Relaxed structures: VCoGe

Films of VCoGe with (010) faces were cut to different thicknesses. Each has the bulk's composition, and bare surfaces. The in-plane lattice was held at the bulk's, and all atoms relaxed.

The (010) surface of VCoGe (Pnma), 3.6 Å film, relaxed in r2SCAN:
12
Lattice="6.8983 0 0 0 6.0205 0 0 0 14.8197" pbc="T T F"
Ge 0.606 1.636 6.025
Ge 2.843 4.646 6.025
Co 2.979 1.022 6.717
Co 0.47 4.033 6.717
V 5.55 0.16 7.066
V 4.798 3.17 7.066
V 2.101 2.851 7.754
V 1.348 5.861 7.754
Co 6.429 1.988 8.103
Co 3.919 4.998 8.103
Ge 4.056 1.374 8.795
Ge 6.292 4.385 8.795

The (010) surface of VCoGe (Pnma), 3.6 Å film, relaxed in PBEsol:
12
Lattice="6.8758 0 0 0 5.963 0 0 0 14.8197" pbc="T T F"
Ge 0.645 1.617 6.012
Ge 2.793 4.599 6.012
Co 2.995 1.017 6.733
Co 0.443 3.999 6.733
V 5.549 0.161 7.046
V 4.765 3.143 7.046
V 2.111 2.82 7.774
V 1.327 5.802 7.774
Co 6.433 1.964 8.087
Co 3.881 4.946 8.087
Ge 4.083 1.364 8.808
Ge 6.23 4.345 8.808

The (010) surface of VCoGe (Pnma), 5.5 Å film, spin-polarized, relaxed in r2SCAN (doubtful):
18
Lattice="6.8983 0 0 0 6.0205 0 0 0 16.6395" pbc="T T F"
Ge 0.547 1.577 6.22
Ge 2.902 4.587 6.22
Co 2.862 0.938 6.452
Co 0.587 3.948 6.452
V 5.373 0.038 6.606
V 4.975 3.048 6.606
Ge 4.126 1.416 8.32
Co 6.489 2.036 8.32
V 2.061 3.003 8.32
Ge 6.221 4.426 8.32
Co 3.858 5.047 8.32
V 1.388 6.013 8.32
V 5.373 0.038 10.033
V 4.975 3.048 10.033
Co 2.862 0.938 10.187
Co 0.587 3.948 10.187
Ge 0.547 1.577 10.419
Ge 2.902 4.587 10.419

The (010) surface of VCoGe (Pnma), 5.5 Å film, spin-polarized, relaxed in PBEsol:
18
Lattice="6.8758 0 0 0 5.963 0 0 0 16.6395" pbc="T T F"
Ge 0.39 1.535 6.109
Ge 3.048 4.517 6.109
Co 2.612 0.815 6.565
Co 0.826 3.796 6.565
V 5.252 0.03 6.7
V 5.062 3.011 6.7
V 1.437 0.187 8.32
Ge 3.947 1.493 8.32
Co 6.436 2.03 8.32
V 2 3.168 8.32
Ge 6.367 4.474 8.32
Co 3.878 5.012 8.32
V 5.252 0.03 9.94
V 5.062 3.011 9.94
Co 2.612 0.815 10.075
Co 0.826 3.796 10.075
Ge 0.39 1.535 10.531
Ge 3.048 4.517 10.531

The (010) surface of VCoGe (Pnma), 7.3 Å film, relaxed in r2SCAN:
24
Lattice="6.8983 0 0 0 6.0205 0 0 0 18.4592" pbc="T T F"
Ge 0.445 1.672 6.122
Ge 3.004 4.682 6.122
V 5.287 0.138 6.648
V 5.06 3.149 6.648
Co 2.817 1.066 6.653
Co 0.632 4.076 6.653
V 1.998 3.004 7.911
V 1.451 6.014 7.911
Co 6.446 2.284 8.274
Co 3.901 5.294 8.274
Ge 4.221 1.603 8.452
Ge 6.127 4.613 8.452
Ge 0.772 1.407 10.007
Ge 2.678 4.417 10.007
Co 2.997 0.726 10.185
Co 0.452 3.737 10.185
V 5.448 0.007 10.548
V 4.9 3.017 10.548
Co 6.266 1.944 11.806
V 1.838 2.872 11.812
Co 4.082 4.954 11.806
V 1.611 5.882 11.812
Ge 3.894 1.339 12.337
Ge 6.453 4.349 12.337

The (010) surface of VCoGe (Pnma), 7.3 Å film, relaxed in PBEsol:
24
Lattice="6.8758 0 0 0 5.963 0 0 0 18.4592" pbc="T T F"
Ge 0.477 1.612 6.151
Ge 2.961 4.594 6.151
V 5.254 0.128 6.632
V 5.059 3.11 6.632
Co 2.86 1.041 6.678
Co 0.578 4.022 6.678
V 2.025 2.905 7.942
V 1.413 5.886 7.942
Co 6.44 2.254 8.273
Co 3.874 5.235 8.273
Ge 4.24 1.594 8.469
Ge 6.074 4.576 8.469
Ge 0.802 1.387 9.99
Ge 2.636 4.369 9.99
Co 3.002 0.728 10.186
Co 0.436 3.709 10.186
V 5.463 0.077 10.518
V 4.851 3.058 10.518
Co 6.298 1.94 11.781
V 1.816 2.853 11.827
Co 4.016 4.922 11.781
V 1.621 5.835 11.827
Ge 3.915 1.369 12.308
Ge 6.399 4.351 12.308
